Relaxed structures: Mg2ZnO3

A uniaxial stress strained Mg2ZnO3 along [1-100]. Positive strain is tensile. The atoms and the rest of the lattice relaxed, so that the only stress is the imposed one.

Mg2ZnO3 (P-6m2), relaxed in PBE (VASP):
{"group": "P-6m2", "cell": {"a": 3.514, "c": 12.911}, "sites": [["Mg", "1a", 0, 0, 0], ["Mg", "1d", "1/3", "2/3", 0.5], ["Mg", "2h", "1/3", "2/3", 0.1657], ["O", "1b", 0, 0, 0.5], ["O", "1c", "1/3", "2/3", 0], ["O", "2g", 0, 0, 0.1632], ["O", "2h", "1/3", "2/3", 0.3322], ["Zn", "2g", 0, 0, 0.3316]]}

Mg2ZnO3 (P-6m2), relaxed in PBEsol (SIESTA):
{"group": "P-6m2", "cell": {"a": 3.499, "c": 12.77}, "sites": [["Mg", "1a", 0, 0, 0], ["Mg", "1d", "1/3", "2/3", 0.5], ["Mg", "2h", "1/3", "2/3", 0.1676], ["O", "1b", 0, 0, 0.5], ["O", "1c", "1/3", "2/3", 0], ["O", "2g", 0, 0, 0.1653], ["O", "2h", "1/3", "2/3", 0.3333], ["Zn", "2g", 0, 0, 0.3327]]}

Mg2ZnO3 (P-6m2), -1.2% uniaxial strain along [1-100], relaxed in PBE (VASP):
{"group": "Amm2", "cell": {"a": 12.938, "b": 3.538, "c": 6.013}, "sites": [["Mg", "2a", 0, 0, 0.3321], ["Mg", "2b", 0.5, 0, 0.6678], ["Mg", "4c", 0.1656, 0, 0.6679], ["O", "2a", 0, 0, 0.6684], ["O", "2b", 0.5, 0, 0.3315], ["O", "4c", 0.1632, 0, 0.3316], ["O", "4c", 0.3321, 0, 0.6686], ["Zn", "4c", 0.3316, 0, 0.332]]}

Mg2ZnO3 (P-6m2), -1.2% uniaxial strain along [1-100], relaxed in PBEsol (SIESTA):
{"group": "Amm2", "cell": {"a": 12.792, "b": 3.523, "c": 5.987}, "sites": [["Mg", "2a", 0, 0, 0.3317], ["Mg", "2b", 0.5, 0, 0.6681], ["Mg", "4c", 0.1675, 0, 0.668], ["O", "2a", 0, 0, 0.6682], ["O", "2b", 0.5, 0, 0.3317], ["O", "4c", 0.1652, 0, 0.3315], ["O", "4c", 0.3332, 0, 0.6686], ["Zn", "4c", 0.3326, 0, 0.3321]]}

Mg2ZnO3 (P-6m2), +1.2% uniaxial strain along [1-100], relaxed in PBE (VASP):
{"group": "Amm2", "cell": {"a": 12.88, "b": 3.491, "c": 6.159}, "sites": [["Mg", "2a", 0, 0, 0.6655], ["Mg", "2b", 0.5, 0, 0.3344], ["Mg", "4c", 0.1658, 0, 0.3345], ["O", "2a", 0, 0, 0.3349], ["O", "2b", 0.5, 0, 0.6651], ["O", "4c", 0.1633, 0, 0.6651], ["O", "4c", 0.3322, 0, 0.3351], ["Zn", "4c", 0.3317, 0, 0.6654]]}

Mg2ZnO3 (P-6m2), +1.2% uniaxial strain along [1-100], relaxed in PBEsol (SIESTA):
{"group": "Amm2", "cell": {"a": 12.753, "b": 3.468, "c": 6.132}, "sites": [["Mg", "2a", 0, 0, 0.6652], ["Mg", "2b", 0.5, 0, 0.3347], ["Mg", "4c", 0.1676, 0, 0.3348], ["O", "2a", 0, 0, 0.3351], ["O", "2b", 0.5, 0, 0.6649], ["O", "4c", 0.1654, 0, 0.6649], ["O", "4c", 0.3333, 0, 0.3352], ["Zn", "4c", 0.3327, 0, 0.6652]]}

Mg2ZnO3 (P-6m2), +2.4% uniaxial strain along [1-100], relaxed in PBE (VASP):
{"group": "Amm2", "cell": {"a": 12.843, "b": 3.47, "c": 6.232}, "sites": [["Mg", "2a", 0, 0, 0.6644], ["Mg", "2b", 0.5, 0, 0.3354], ["Mg", "4c", 0.166, 0, 0.3355], ["O", "2a", 0, 0, 0.3363], ["O", "2b", 0.5, 0, 0.6636], ["O", "4c", 0.1634, 0, 0.6637], ["O", "4c", 0.3323, 0, 0.3367], ["Zn", "4c", 0.3317, 0, 0.6643]]}

Mg2ZnO3 (P-6m2), +2.4% uniaxial strain along [1-100], relaxed in PBEsol (SIESTA):
{"group": "Amm2", "cell": {"a": 12.727, "b": 3.443, "c": 6.205}, "sites": [["Mg", "2a", 0, 0, 0.6638], ["Mg", "2b", 0.5, 0, 0.3358], ["Mg", "4c", 0.1677, 0, 0.3361], ["O", "2a", 0, 0, 0.3366], ["O", "2b", 0.5, 0, 0.6631], ["O", "4c", 0.1654, 0, 0.6633], ["O", "4c", 0.3333, 0, 0.3369], ["Zn", "4c", 0.3328, 0, 0.664]]}

Mg2ZnO3 (P-6m2), +2.4% uniaxial strain along [1-100], other dimensions held, relaxed in PBE (VASP):
{"group": "Amm2", "cell": {"a": 12.912, "b": 3.514, "c": 6.232}, "sites": [["Mg", "2a", 0, 0, 0.6652], ["Mg", "2b", 0.5, 0, 0.3346], ["Mg", "4c", 0.166, 0, 0.3348], ["O", "2a", 0, 0, 0.3353], ["O", "2b", 0.5, 0, 0.6646], ["O", "4c", 0.1635, 0, 0.6647], ["O", "4c", 0.3323, 0, 0.3355], ["Zn", "4c", 0.3317, 0, 0.6651]]}

Mg2ZnO3 (P-6m2), +2.4% uniaxial strain along [1-100], other dimensions held, relaxed in PBEsol (SIESTA):
{"group": "Amm2", "cell": {"a": 12.771, "b": 3.498, "c": 6.205}, "sites": [["Mg", "2a", 0, 0, 0.6647], ["Mg", "2b", 0.5, 0, 0.3351], ["Mg", "4c", 0.1678, 0, 0.3349], ["O", "2a", 0, 0, 0.3351], ["O", "2b", 0.5, 0, 0.6648], ["O", "4c", 0.1656, 0, 0.6646], ["O", "4c", "1/3", 0, 0.3355], ["Zn", "4c", 0.3327, 0, 0.6652]]}
